Relaxed structures: Nb5Te4

In Nb5Te4, a fraction x of the Nb atoms was replaced by Ta. Every composition used one cell of 9 atoms with 5 of these sites, and the atoms and the lattice relaxed.

Nb5Te4 (I4/m), relaxed in PBEsol:
{"group": "I4/m", "cell": {"a": 10.276, "c": 3.63}, "sites": [["Nb", "2a", 0, 0, 0], ["Nb", "8h", 0.1217, 0.8109, 0.5], ["Te", "8h", 0.0587, 0.2864, 0]]}

Nb5Te4 (I4/m), relaxed in HSE06:
{"group": "I4/m", "cell": {"a": 10.326, "c": 3.638}, "sites": [["Nb", "2a", 0, 0, 0], ["Nb", "8h", 0.1209, 0.8098, 0.5], ["Te", "8h", 0.0604, 0.2847, 0]]}

Nb5Te4 (I4/m), relaxed in HSE12s:
{"group": "I4/m", "cell": {"a": 10.314, "c": 3.637}, "sites": [["Nb", "2a", 0, 0, 0], ["Nb", "8h", 0.1208, 0.8098, 0.5], ["Te", "8h", 0.0604, 0.2846, 0]]}

Ta2Nb3Te4 (Cm), relaxed in HSE06:
{"group": "Cm", "cell": {"a": 14.541, "b": 3.65, "c": 10.282, "beta": 135.0}, "sites": [["Nb", "2a", 0.1217, 0.5, 0.3101], ["Nb", "2a", 0.3107, 0, 0.932], ["Nb", "2a", 0.4998, 0.5, 0.9999], ["Ta", "2a", 0.1865, 0.5, 0.0664], ["Ta", "2a", 0.3803, 0, 0.6929], ["Te", "2a", 0.0599, 0, 0.7722], ["Te", "2a", 0.214, 0.5, 0.6534], ["Te", "2a", 0.2877, 0, 0.3477], ["Te", "2a", 0.4393, 0.5, 0.2253]]}

Ta2Nb3Te4 (Cm), relaxed in HSE12s:
{"group": "Cm", "cell": {"a": 14.527, "b": 3.648, "c": 10.272, "beta": 135.0}, "sites": [["Nb", "2a", 0.3115, 0, 0.9329], ["Nb", "2a", 0.3789, 0, 0.6896], ["Nb", "2a", 0.4999, 0.5, 0.9997], ["Ta", "2a", 0.12, 0.5, 0.3069], ["Ta", "2a", 0.1876, 0.5, 0.0679], ["Te", "2a", 0.0607, 0, 0.7748], ["Te", "2a", 0.2141, 0.5, 0.6534], ["Te", "2a", 0.2874, 0, 0.3473], ["Te", "2a", 0.44, 0.5, 0.2274]]}

Ta3Nb2Te4 (Cm), relaxed in r2SCAN (doubtful: it relaxed to a cell whose proportions differ from the given one's by over 8%):
{"group": "Cm", "cell": {"a": 14.391, "b": 4.115, "c": 10.16, "beta": 134.77}, "sites": [["Nb", "2a", 0.1676, 0.5, 0.2671], ["Nb", "2a", 0.4998, 0.5, 0.9998], ["Ta", "2a", 0.0978, 0.5, 0.932], ["Ta", "2a", 0.3328, 0, 0.7337], ["Ta", "2a", 0.4025, 0, 0.0685], ["Te", "2a", 0.0686, 0, 0.3504], ["Te", "2a", 0.2198, 0.5, 0.7901], ["Te", "2a", 0.2794, 0, 0.2079], ["Te", "2a", 0.4316, 0.5, 0.6506]]}

Ta3Nb2Te4 (Cm), relaxed in HSE06:
{"group": "Cm", "cell": {"a": 14.474, "b": 3.657, "c": 10.247, "beta": 134.78}, "sites": [["Nb", "2a", 0, 0, 0.9999], ["Nb", "2a", 0.3784, 0, 0.6901], ["Ta", "2a", 0.12, 0.5, 0.3064], ["Ta", "2a", 0.187, 0.5, 0.0664], ["Ta", "2a", 0.3138, 0, 0.9348], ["Te", "2a", 0.0607, 0, 0.7737], ["Te", "2a", 0.2123, 0.5, 0.6525], ["Te", "2a", 0.2878, 0, 0.3474], ["Te", "2a", 0.44, 0.5, 0.2286]]}

Ta3Nb2Te4 (Cm), relaxed in HSE12s:
{"group": "Cm", "cell": {"a": 14.464, "b": 3.654, "c": 10.236, "beta": 134.77}, "sites": [["Nb", "2a", 0.3787, 0, 0.6903], ["Nb", "2a", 0.5, 0.5, 0.9999], ["Ta", "2a", 0.1199, 0.5, 0.3065], ["Ta", "2a", 0.1872, 0.5, 0.0666], ["Ta", "2a", 0.3135, 0, 0.9346], ["Te", "2a", 0.0607, 0, 0.7737], ["Te", "2a", 0.2126, 0.5, 0.6529], ["Te", "2a", 0.2875, 0, 0.3471], ["Te", "2a", 0.44, 0.5, 0.2285]]}

Ta4NbTe4 (I4/m), relaxed in r2SCAN (doubtful: it relaxed to a cell whose proportions differ from the given one's by over 8%):
{"group": "I4/m", "cell": {"a": 10.17, "c": 4.121}, "sites": [["Nb", "2a", 0, 0, 0], ["Ta", "8h", 0.0984, 0.8337, 0.5], ["Te", "8h", 0.0699, 0.2812, 0]]}

Ta4NbTe4 (I4/m), relaxed in HSE06:
{"group": "I4/m", "cell": {"a": 10.256, "c": 3.653}, "sites": [["Nb", "2a", 0, 0, 0], ["Ta", "8h", 0.1212, 0.8132, 0.5], ["Te", "8h", 0.0597, 0.2885, 0]]}

Ta4NbTe4 (I4/m), relaxed in HSE12s:
{"group": "I4/m", "cell": {"a": 10.249, "c": 3.649}, "sites": [["Nb", "2a", 0, 0, 0], ["Ta", "8h", 0.1212, 0.8129, 0.5], ["Te", "8h", 0.0597, 0.2882, 0]]}

Ta5Te4 (I4/m), unstable to distortion according to a learned potential, relaxed in r2SCAN (doubtful: it relaxed to a cell whose proportions differ from the given one's by over 8%):
{"group": "I4/m", "cell": {"a": 10.174, "c": 4.102}, "sites": [["Ta", "2a", 0, 0, 0], ["Ta", "8h", 0.0988, 0.8333, 0.5], ["Te", "8h", 0.0695, 0.282, 0]]}

Ta5Te4 (I4/m), unstable to distortion according to a learned potential, relaxed in HSE06:
{"group": "I4/m", "cell": {"a": 10.288, "c": 3.628}, "sites": [["Ta", "2a", 0, 0, 0], ["Ta", "8h", 0.1203, 0.8122, 0.5], ["Te", "8h", 0.0601, 0.2888, 0]]}

Ta5Te4 (I4/m), unstable to distortion according to a learned potential, relaxed in HSE12s:
{"group": "I4/m", "cell": {"a": 10.28, "c": 3.625}, "sites": [["Ta", "2a", 0, 0, 0], ["Ta", "8h", 0.1203, 0.8118, 0.5], ["Te", "8h", 0.06, 0.2885, 0]]}
